Relaxed structures: Cu10In5B5Se19Br

A second Br atom was put on Se sites at different distances from the first, in Br-doped Cu2InBSe4. All runs used one cell of 40 atoms, in which the atoms and the lattice relaxed.

Cu10In5B5Se19Br (P1), spin-polarized, relaxed in r2SCAN:
40
Lattice="8.2257 -2.7288 5.4028 -8.3259 2.6713 5.5261 -2.8812 -8.3465 5.5334" pbc="T T T"
Se -1.172 -1.443 1.545
B -0.061 -2.768 2.736
Cu -2.948 -0.219 2.654
Se -1.348 -3.923 3.919
Se 1.257 -1.609 3.896
In -0.024 -5.641 5.416
Cu -2.805 -2.781 5.434
Cu 2.638 -2.798 5.469
In -5.629 -0.101 5.508
Cu -2.907 -8.321 5.552
In -0.039 -0.23 5.65
Se 3.753 -6.875 7.008
Se -1.718 -6.826 7.038
Se -3.939 -4.195 6.998
Se 1.491 -4.234 7.028
Se 3.842 -1.341 6.952
Se -7.253 -1.411 7.076
Se -1.754 -1.429 7.126
Se -4.075 1.214 7.128
B -2.518 -5.248 7.93
B 2.613 -5.563 8.192
Cu -5.571 -2.793 8.231
Cu -0.18 -8.281 8.288
Cu -0.002 -2.732 8.286
B -2.868 -0.061 8.269
Se 3.915 -4.431 9.345
Se 1.328 -6.714 9.404
Se -6.959 -4.506 9.355
Se -1.469 -4.371 9.386
Se 1.427 -1.081 9.383
Se -4.178 -1.201 9.456
Br -4.43 -7.039 9.711
In 2.628 -8.346 10.976
Cu -0.15 -5.633 10.953
In -2.914 -2.889 10.98
Cu -5.929 -5.616 11.185
Se -1.302 -7.047 12.511
B -0.123 -8.355 13.682
Cu -2.927 -5.613 13.698
Se -4.399 -7.253 14.897

Cu10In5B5Se19Br (P1), spin-polarized, relaxed in PBEsol:
40
Lattice="8.1516 -2.6928 5.3922 -8.2469 2.6528 5.5175 -2.8499 -8.2453 5.5099" pbc="T T T"
Se -1.157 -1.395 1.559
B -0.064 -2.735 2.73
Cu -2.904 -0.189 2.688
Se -1.349 -3.884 3.906
Se 1.263 -1.596 3.877
In 0 -5.594 5.406
Cu -2.763 -2.757 5.431
Cu -2.878 -8.213 5.526
Cu 2.607 -2.764 5.454
In -5.578 -0.093 5.489
In -0.035 -0.22 5.631
Se 3.79 -1.349 6.95
Se -1.719 -6.767 7.045
Se 3.712 -6.809 6.988
Se 1.483 -4.159 7.026
Se -3.907 -4.128 7.005
Se -7.193 -1.398 7.065
Se -1.747 -1.416 7.115
Se -4.035 1.234 7.11
B -2.48 -5.166 7.906
B 2.594 -5.496 8.172
Cu -5.525 -2.738 8.215
B -2.844 -0.039 8.248
Cu -0.171 -8.186 8.265
Cu 0 -2.678 8.251
Se -6.865 -4.454 9.301
Se 3.904 -4.388 9.329
Se 1.303 -6.628 9.373
Se -1.437 -4.309 9.363
Se -4.156 -1.162 9.426
Se 1.393 -1.042 9.361
Br -4.362 -6.899 9.639
In 2.602 -8.257 10.947
Cu -0.131 -5.554 10.922
In -2.884 -2.82 10.969
Cu -5.849 -5.55 11.125
Se -1.282 -6.927 12.477
B -0.121 -8.241 13.635
Cu -2.893 -5.527 13.661
Se -4.332 -7.148 14.84

Cu10In5B5Se19Br (P1), spin-polarized, relaxed in r2SCAN+rVV10:
40
Lattice="8.1845 -2.7149 5.3821 -8.2837 2.6584 5.5043 -2.8656 -8.3023 5.5112" pbc="T T T"
Se -1.166 -1.431 1.541
Cu -2.925 -0.206 2.65
B -0.059 -2.755 2.726
Se -1.344 -3.907 3.905
Se 1.255 -1.601 3.88
In -0.025 -5.62 5.395
Cu -2.789 -2.765 5.412
Cu -2.893 -8.279 5.53
Cu 2.619 -2.786 5.45
In -5.602 -0.101 5.483
In -0.039 -0.228 5.627
Se 3.82 -1.339 6.924
Se -1.71 -6.798 7.013
Se 3.735 -6.845 6.977
Se -3.923 -4.168 6.971
Se 1.476 -4.21 7.001
Se -7.214 -1.408 7.047
Se -1.745 -1.426 7.099
Se -4.056 1.212 7.097
B -2.508 -5.222 7.905
B 2.6 -5.536 8.158
Cu -5.54 -2.774 8.197
B -2.854 -0.059 8.236
Cu -0.18 -8.241 8.257
Cu -0.002 -2.715 8.259
Se -6.914 -4.478 9.314
Se 3.901 -4.406 9.307
Se 1.417 -1.07 9.348
Se 1.319 -6.682 9.367
Se -1.458 -4.346 9.356
Se -4.16 -1.192 9.422
Br -4.394 -6.986 9.658
In 2.615 -8.305 10.935
Cu -0.147 -5.606 10.909
In -2.9 -2.871 10.94
Cu -5.893 -5.592 11.131
Se -1.296 -7.002 12.461
B -0.121 -8.306 13.627
Cu -2.913 -5.584 13.647
Se -4.37 -7.211 14.837

Cu10In5B5Se18Br2 (P1), close pair, relaxed in r2SCAN:
40
Lattice="8.1999 -2.5896 5.4769 -8.2543 2.6343 5.5822 -2.9472 -8.3478 5.5094" pbc="T T T"
Se -1.213 -1.475 1.59
Cu -2.979 -0.218 2.661
B -0.104 -2.834 2.793
Se 1.183 -1.608 3.913
Se -1.153 -4.136 4.033
Se -4.212 -1.728 4.055
Cu -2.628 -2.903 5.438
Cu 2.46 -2.858 5.489
In -5.535 -0.036 5.519
Cu -3.035 -8.271 5.609
In -0.191 -0.169 5.552
In 0.325 -6.166 5.782
Se 3.751 -1.393 6.853
Se -3.967 -4.182 6.991
Se -7.229 -1.38 7.018
Se 3.788 -6.714 7.169
Se 1.437 -4.126 7.23
Se -1.731 -1.39 7.2
Se -1.957 -6.857 7.288
Se -4.064 1.246 7.277
Cu -5.282 -2.409 7.943
B -2.558 -5.157 7.98
Cu -0.19 -8.14 8.387
B 2.641 -5.364 8.353
Cu 0.03 -2.552 8.416
B -2.807 -0.007 8.373
Br -6.978 -4.539 8.649
Se 1.34 -6.587 9.524
Se -1.528 -4.286 9.456
Se 1.481 -0.88 9.475
Se -4.128 -1.137 9.553
Br -4.75 -6.89 9.803
Cu -0.186 -5.533 11.032
In 2.572 -8.307 11.051
In -2.894 -2.782 11.124
Cu -6.06 -5.331 11.593
Se -1.48 -7.02 12.397
B -0.264 -8.35 13.473
Cu -2.771 -5.492 13.854
Se -4.388 -7.182 14.957

Cu10In5B5Se18Br2 (P1), close pair, relaxed in PBEsol:
40
Lattice="8.1148 -2.5745 5.4536 -8.1741 2.5997 5.5576 -2.9134 -8.2567 5.5013" pbc="T T T"
Se -1.196 -1.425 1.6
Cu -2.944 -0.193 2.679
B -0.109 -2.796 2.782
Se 1.193 -1.59 3.897
Se -1.128 -4.097 4.03
Se -4.159 -1.722 4.028
Cu -2.599 -2.876 5.41
Cu 2.421 -2.84 5.477
In -0.192 -0.174 5.538
In -5.483 -0.046 5.495
Cu -2.994 -8.183 5.588
In 0.332 -6.211 5.793
Se 3.691 -1.405 6.85
Se -3.924 -4.117 6.963
Se -7.172 -1.378 6.993
Se 3.744 -6.669 7.144
Se 1.396 -4.109 7.185
Se -1.73 -1.398 7.174
Se -4.028 1.247 7.249
Se -1.957 -6.813 7.284
Cu -5.236 -2.379 7.911
B -2.532 -5.101 7.965
B 2.601 -5.33 8.314
B -2.783 -0.007 8.34
Cu -0.221 -8.081 8.383
Cu 0.027 -2.531 8.376
Br -6.878 -4.471 8.628
Se -1.476 -4.226 9.416
Se 1.44 -0.876 9.438
Se 1.304 -6.537 9.481
Se -4.103 -1.117 9.516
Br -4.694 -6.786 9.744
In 2.533 -8.235 11.031
Cu -0.193 -5.487 10.987
In -2.865 -2.756 11.086
Cu -5.895 -5.375 11.469
Se -1.467 -6.921 12.377
B -0.266 -8.255 13.448
Cu -2.761 -5.439 13.82
Se -4.324 -7.105 14.902

Cu10In5B5Se18Br2 (P1), close pair, relaxed in r2SCAN+rVV10:
40
Lattice="8.154 -2.5828 5.4467 -8.2143 2.6277 5.5609 -2.9243 -8.2929 5.4851" pbc="T T T"
Se -1.206 -1.458 1.587
Cu -2.955 -0.2 2.659
B -0.097 -2.816 2.775
Se 1.186 -1.597 3.898
Se -1.138 -4.12 4.02
Se -4.182 -1.719 4.036
Cu -2.6 -2.882 5.413
Cu 2.435 -2.863 5.467
In -0.198 -0.162 5.52
In -5.496 -0.031 5.495
Cu -3.001 -8.22 5.584
In 0.309 -6.13 5.735
Se 3.719 -1.396 6.823
Se -3.942 -4.147 6.956
Se -7.193 -1.361 6.982
Se 3.762 -6.691 7.129
Se 1.41 -4.109 7.2
Se -1.722 -1.382 7.169
Se -4.041 1.256 7.239
Se -1.938 -6.819 7.258
B -2.539 -5.12 7.948
Cu -5.26 -2.392 7.911
B 2.622 -5.345 8.312
B -2.796 0.002 8.333
Cu -0.199 -8.115 8.369
Cu 0.03 -2.527 8.394
Br -6.914 -4.488 8.601
Se -1.512 -4.249 9.42
Se 1.475 -0.865 9.441
Se 1.329 -6.561 9.483
Se -4.114 -1.123 9.515
Br -4.714 -6.817 9.744
In 2.561 -8.267 11.008
Cu -0.185 -5.501 10.978
In -2.886 -2.763 11.079
Cu -6.036 -5.283 11.49
Se -1.475 -6.964 12.342
B -0.26 -8.291 13.412
Cu -2.771 -5.462 13.801
Se -4.356 -7.129 14.893

Cu10In5B5Se18Br2 (P1), middle pair, relaxed in r2SCAN:
40
Lattice="8.4233 -2.8239 5.2616 -8.6389 2.9137 5.627 -2.8235 -8.1677 5.4329" pbc="T T T"
Cu -3.059 -0.19 2.587
B -0.09 -2.555 2.699
Se -1.377 -3.758 3.919
Se 1.291 -1.543 3.894
Cu 2.842 -2.922 5.178
In 0.126 -5.454 5.263
Cu -3.006 -2.725 5.393
In -0.07 -0.199 5.648
In -5.833 0.147 5.612
Se 7.133 -4.25 6.738
Se -1.578 -6.774 6.785
Se 3.925 -1.322 6.841
Br 3.374 -6.51 6.925
Se 1.442 -3.924 6.92
Se -1.986 -1.193 7.019
Se -3.949 -4.171 7.051
Se -7.579 -1.017 7.186
Se -4.283 1.441 7.234
B -2.315 -5.116 7.617
Cu -0.096 -2.365 7.984
Cu -0.062 -8.106 8.19
B 2.405 -5.266 8.202
B -3.067 0.112 8.311
Cu -5.995 -1.995 8.681
Se -1.373 -4.175 9.028
Se 3.897 -4.299 9.292
Se 1.402 -0.987 9.294
Se 1.292 -6.519 9.427
Se -7.107 -4.164 9.359
Br -4.35 -6.749 9.556
Se -4.048 -1.114 9.637
In 2.836 -8.243 10.718
Cu -6.121 -5.719 10.827
Cu -0.177 -5.312 10.823
Cu -0.306 0.068 10.807
In -2.598 -3.787 11.465
Se -1.196 -6.881 12.363
B -0.017 -8.16 13.488
Cu -2.7 -5.466 13.61
Se -4.449 -6.839 14.698

Cu10In5B5Se18Br2 (P1), middle pair, relaxed in PBEsol:
40
Lattice="8.3472 -2.8029 5.2266 -8.5565 2.9025 5.5881 -2.7785 -8.0668 5.387" pbc="T T T"
Cu -2.996 -0.131 2.592
B -0.095 -2.515 2.674
Se -1.378 -3.702 3.887
Se 1.302 -1.526 3.852
Cu 2.796 -2.916 5.117
In 0.159 -5.389 5.201
Cu -3.003 -2.721 5.352
In -0.046 -0.229 5.642
In -5.77 0.157 5.568
Se -1.538 -6.71 6.733
Se 7.056 -4.198 6.675
Br 3.318 -6.425 6.831
Se 3.876 -1.335 6.778
Se 1.423 -3.837 6.871
Se -3.911 -4.104 7.049
Se -2.014 -1.18 6.964
Se -7.508 -0.995 7.16
B -2.274 -5.063 7.574
Cu -0.107 -2.292 7.895
Cu -0.033 -8.004 8.118
B 2.388 -5.185 8.13
B -3.041 0.128 8.261
Cu -5.964 -1.932 8.688
Se -1.33 -4.093 8.97
Se 3.894 -4.248 9.207
Se 1.376 -0.961 9.223
Se -6.984 -4.124 9.28
Se 1.282 -6.428 9.352
Br -4.267 -6.681 9.452
Se -3.986 -1.101 9.603
In 2.835 -8.135 10.638
Cu -6.005 -5.688 10.723
Cu -0.156 -5.218 10.743
Cu -0.285 0.081 10.727
In -2.572 -3.752 11.395
Se -1.152 -6.767 12.278
Se -7.013 -6.605 12.582
B 0.017 -8.062 13.382
Cu -2.658 -5.402 13.527
Se -4.37 -6.742 14.585

Cu10In5B5Se18Br2 (P1), middle pair, relaxed in r2SCAN+rVV10:
40
Lattice="8.3777 -2.8019 5.2225 -8.6013 2.8974 5.6033 -2.8144 -8.1105 5.3991" pbc="T T T"
Cu -3.03 -0.179 2.576
B -0.091 -2.54 2.681
Se -1.38 -3.734 3.897
Se 1.292 -1.533 3.866
Cu 2.823 -2.916 5.139
In 0.121 -5.427 5.23
Cu -3.008 -2.728 5.363
In -0.059 -0.212 5.629
In -5.807 0.141 5.591
Se 7.089 -4.224 6.676
Se -1.592 -6.721 6.751
Se 3.897 -1.318 6.791
Br 3.336 -6.457 6.866
Se 1.416 -3.877 6.873
Se -3.966 -4.123 7.041
Se -2.005 -1.174 6.967
Se -7.542 -1.02 7.159
Se -4.27 1.445 7.203
B -2.322 -5.063 7.583
Cu -0.11 -2.314 7.918
Cu -0.071 -8.04 8.136
B 2.378 -5.214 8.149
B -3.059 0.116 8.274
Cu -5.957 -2.004 8.642
Se -1.364 -4.116 8.979
Se 3.878 -4.262 9.229
Se 1.388 -0.971 9.244
Se -7.062 -4.141 9.317
Se 1.274 -6.466 9.371
Br -4.312 -6.711 9.479
Se -4.02 -1.116 9.606
In 2.813 -8.182 10.65
Cu -0.309 0.066 10.739
Cu -6.063 -5.702 10.765
Cu -0.189 -5.262 10.758
In -2.621 -3.754 11.379
Se -1.198 -6.818 12.291
B -0.019 -8.098 13.406
Cu -2.717 -5.409 13.511
Se -4.431 -6.777 14.61

Cu10In5B5Se18Br2 (P1), far pair, relaxed in r2SCAN:
40
Lattice="8.2471 -2.5713 5.5234 -8.2425 2.6077 5.5347 -2.9408 -8.3354 5.4989" pbc="T T T"
Se -1.217 -1.417 1.63
Cu -3.06 -0.225 2.713
B -0.074 -2.745 2.78
Se -1.373 -3.898 3.946
Se 1.262 -1.547 3.901
Cu -2.969 -2.93 5.449
In -5.788 -0.145 5.402
In 0.018 -5.484 5.499
Cu 2.63 -2.594 5.588
In 0.017 -0.198 5.726
Cu -2.913 -8.114 5.86
Se -4.16 1.162 6.945
Se -1.799 -1.54 6.973
Se 1.508 -4.129 7.128
Se -7.244 -1.483 7.098
Se -1.582 -6.677 7.217
Se 3.742 -1.178 7.183
Se -3.96 -4.191 7.253
B -2.921 -0.128 8.002
B -2.395 -5.025 8.051
B 2.583 -5.542 8.32
Cu -0.018 -2.612 8.322
Cu 0.006 -8.186 8.386
Cu -5.576 -2.712 8.368
Se -7.088 -4.512 9.395
Se 3.859 -4.361 9.475
Se -4.12 -1.07 9.477
Se 1.614 -6.854 9.573
Se -1.354 -4.311 9.58
Se 1.218 -0.863 9.569
Br -4.412 -6.989 9.702
Cu 0.103 -5.716 10.978
In -2.816 -2.671 11.034
Cu -5.909 -5.559 11.184
In 3.265 -9.031 11.524
Se -1.299 -6.934 12.511
Se -4.502 -4.094 12.482
Cu -2.568 -5.14 13.406
B -0.277 -8.216 13.837
Br -4.462 -7.196 14.182

Cu10In5B5Se18Br2 (P1), far pair, relaxed in PBEsol:
40
Lattice="8.1592 -2.5434 5.4935 -8.1617 2.5878 5.5192 -2.9047 -8.2239 5.4719" pbc="T T T"
Se -1.196 -1.365 1.629
Cu -2.99 -0.169 2.732
B -0.065 -2.7 2.764
Se -1.367 -3.834 3.925
Se 1.269 -1.516 3.881
Cu -2.952 -2.902 5.425
In -5.734 -0.134 5.376
In 0.021 -5.417 5.479
Cu 2.601 -2.563 5.563
In 0.011 -0.21 5.727
Cu -2.86 -8.013 5.802
Se -4.13 1.18 6.935
Se -1.811 -1.542 6.961
Se 1.493 -4.053 7.108
Se -7.176 -1.469 7.077
Se 3.696 -1.162 7.148
Se -1.572 -6.615 7.194
Se -3.94 -4.127 7.221
B -2.384 -4.972 8.029
B -2.906 -0.116 7.984
B 2.558 -5.467 8.275
Cu -5.53 -2.678 8.346
Cu -0.031 -2.568 8.284
Cu -0.018 -8.086 8.366
Se -6.989 -4.443 9.352
Se 3.84 -4.297 9.414
Se -4.107 -1.047 9.447
Se 1.606 -6.785 9.537
Se -1.317 -4.254 9.538
Se 1.181 -0.834 9.512
Br -4.366 -6.885 9.638
Cu 0.11 -5.634 10.918
In -2.78 -2.629 10.997
Cu -5.828 -5.505 11.116
In 3.227 -8.918 11.43
Se -4.476 -4.041 12.43
Se -1.277 -6.81 12.452
Cu -2.548 -5.048 13.344
B -0.276 -8.086 13.773
Br -4.384 -7.089 14.102

Cu10In5B5Se18Br2 (P1), far pair, relaxed in r2SCAN+rVV10:
40
Lattice="8.1941 -2.5499 5.4933 -8.1931 2.6016 5.5171 -2.9206 -8.2717 5.4644" pbc="T T T"
Se -1.207 -1.388 1.622
Cu -3.021 -0.202 2.729
B -0.075 -2.719 2.764
Se -1.37 -3.87 3.932
Se 1.259 -1.533 3.888
Cu -2.97 -2.937 5.435
In -5.765 -0.135 5.367
In 0.013 -5.453 5.48
Cu 2.615 -2.571 5.575
In 0.015 -0.197 5.713
Cu -2.93 -8.015 5.799
Se -1.8 -1.541 6.938
Se -4.145 1.169 6.908
Se 1.494 -4.095 7.103
Se -7.2 -1.464 7.07
Se -1.583 -6.643 7.189
Se -3.964 -4.16 7.241
Se 3.731 -1.159 7.151
B -2.391 -4.993 8.021
B -2.906 -0.116 7.957
B 2.579 -5.502 8.275
Cu -0.02 -2.578 8.289
Cu -0.008 -8.144 8.358
Cu -5.543 -2.666 8.353
Se -7.037 -4.459 9.349
Se 3.842 -4.324 9.432
Se -4.089 -1.033 9.447
Se 1.617 -6.827 9.531
Se -1.339 -4.279 9.541
Se 1.196 -0.829 9.523
Br -4.375 -6.923 9.645
Cu 0.124 -5.669 10.92
In -2.783 -2.631 10.985
Cu -5.864 -5.507 11.121
In 3.217 -8.907 11.381
Se -1.283 -6.863 12.436
Se -4.473 -4.045 12.414
Cu -2.551 -5.086 13.342
B -0.273 -8.135 13.762
Br -4.402 -7.121 14.056
